Crystal record: Co4Pd (Cmcm)

The starting structure is that of Co (P6_3/mmc), with 1/5 of the Co replaced by Pd in one ordered arrangement.

How was it computed?
The geometry is from PBE (Quantum ESPRESSO, 40 Ry cutoff) under symmetry constraints. Values from the machine-learned potential SevenNet-l3i5 follow a separate relaxation.

Computing times, on virtual CPUs of a shared server
Method | k-points | One run
PBE (Quantum ESPRESSO) | 7×7×8 | 4.2 min on 16 CPUs
SevenNet-l3i5 | n/a | under 1 s on 1 CPU
One run is the wall time to compute the 10-atom cell from scratch, at fixed geometry with those k-points, plus any analysis of its bands, orbitals and charges, which differs between methods.

The density of states is a broadened average over interpolated bands, and can be 20% or more from the value at the Fermi level itself. The spins were started parallel, and another order may lie lower.

Where are the atoms?
data_Co4Pd
_symmetry_space_group_name_H-M 'Cmcm'
_symmetry_Int_Tables_number 63
_cell_length_a 13.129
_cell_length_b 4.41
_cell_length_c 4.113
_cell_angle_alpha 90
_cell_angle_beta 90
_cell_angle_gamma 90
loop_
_atom_site_label
_atom_site_fract_x
_atom_site_fract_y
_atom_site_fract_z
Co1 0.1133 0.1661 0.25
Co2 0.2977 0.1683 0.25
Pd1 0 0.6899 0.25

What does the calculation predict?
Formation energy (eV/atom): PBE gives 0.022, SevenNet-l3i5 gives 0.011
Spin moment per atom (μB): PBE gives 1.46
Volume per atom (Å³): PBE gives 11.91, SevenNet-l3i5 gives 12.08
Bulk modulus (GPa): SevenNet-l3i5 gives 210
Density of states at E_F (states/eV per atom): PBE gives 0.87

It has no band gap in PBE, and the states at the Fermi level are mainly Co d.

What is known of its stability?
At 0 K, SevenNet-l3i5 finds no imaginary vibration in a supercell of 20 atoms. In PBE it is unstable against its elements.